Relaxed structures: ScAl5N6

In ScAl5N6, one N atom in 12 (site 4 of 4) was replaced by C, O or S. All runs used one cell of 24 atoms, in which the atoms and the lattice relaxed.

ScAl5N6 (R3), relaxed in PBE (GPAW):
{"group": "R3", "cell": {"a": 5.571, "c": 15.069}, "sites": [["Al", "3a", 0, 0, 0.1648], ["Al", "3a", 0, 0, 0.5031], ["Al", "9b", 0.0106, 0.6748, 0.9996], ["N", "3a", 0, 0, 0.2921], ["N", "3a", 0, 0, 0.6346], ["N", "3a", 0, 0, 0.9631], ["N", "9b", 0.031, 0.6946, 0.1264], ["Sc", "3a", 0, 0, 0.8245]]}

C substituting for N (site 4 of 4) in ScAl5N6 (R3), 1 in 12, spin-polarized, relaxed in PBE (GPAW):
24
Lattice="2.8118 -4.8702 0 -2.8118 -4.8702 0 -2.8118 1.6234 -9.9665" pbc="T T T"
N -2.047 -6.487 -8.085
N -1.794 -3.399 -8.085
N -1.783 0.146 -8.085
Sc -2.812 -1.623 -7.631
Al -2.812 -4.87 -7.466
Al 0 -3.247 -7.499
N 0 -3.247 -5.594
N -2.812 -1.623 -5.547
C -2.812 -4.87 -5.352
Al -1.828 -6.594 -4.988
Al 0.827 -4.861 -4.988
Al -1.811 -3.156 -4.988
N -1.789 -6.671 -3.055
N 0.741 -4.856 -3.055
N -1.764 -3.084 -3.055
Sc -2.812 -4.87 -2.731
Al 0 -6.494 -2.507
Al 0 -3.247 -2.43
N 0 -6.494 -0.596
N -2.812 -4.87 -0.587
N 0 -3.247 -0.453
Al 0.88 -8.111 -0.033
Al -1.841 -6.447 -0.033
Al 0.961 -4.923 -0.033

O substituting for N (site 4 of 4) in ScAl5N6 (R3), 1 in 12, spin-polarized, relaxed in PBE (GPAW):
24
Lattice="2.7834 -4.8211 0 -2.7834 -4.8211 0 -2.7834 1.607 -10.2132" pbc="T T T"
N -2.005 -6.424 -8.298
N -1.784 -3.345 -8.298
N -1.778 0.127 -8.298
Sc -2.783 -1.607 -7.759
Al -2.783 -4.821 -7.735
Al 0 -3.214 -7.69
O -2.783 -4.821 -5.803
N 0 -3.214 -5.747
N -2.783 -1.607 -5.663
Al -1.824 -6.505 -5.058
Al 0.845 -4.81 -5.058
Al -1.804 -3.148 -5.058
N -1.776 -6.592 -3.155
N 0.746 -4.808 -3.155
N -1.753 -3.063 -3.155
Sc -2.783 -4.821 -2.656
Al 0 -6.428 -2.539
Al 0 -3.214 -2.478
N 0 -6.428 -0.61
N -2.783 -4.821 -0.545
N 0 -3.214 -0.501
Al 0.886 -8.034 -0.004
Al -1.834 -6.392 -0.004
Al 0.948 -4.858 -0.004

S substituting for N (site 4 of 4) in ScAl5N6 (R3), 1 in 12, spin-polarized, relaxed in PBE (GPAW):
24
Lattice="2.8306 -4.9028 0 -2.8306 -4.9028 0 -2.8306 1.6343 -10.2444" pbc="T T T"
N -2.045 -6.564 -8.38
N -1.785 -3.392 -8.38
N -1.831 0.15 -8.38
Al -2.831 -4.903 -8.035
Sc -2.831 -1.634 -7.851
Al 0 -3.269 -7.732
N 0 -3.269 -5.759
N -2.831 -1.634 -5.682
S -2.831 -4.903 -5.637
Al -1.704 -6.862 -4.97
Al 0.571 -4.899 -4.97
Al -1.697 -2.948 -4.97
N -1.765 -6.77 -3.092
N 0.681 -4.892 -3.092
N -1.746 -3.047 -3.092
Sc -2.831 -4.903 -2.834
Al 0 -6.537 -2.46
Al 0 -3.268 -2.415
N -2.831 -4.903 -0.657
N 0 -6.537 -0.547
N 0 -3.268 -0.474
Al 0.896 -8.213 -0.055
Al -1.899 -6.475 -0.055
Al 1.003 -4.923 -0.055
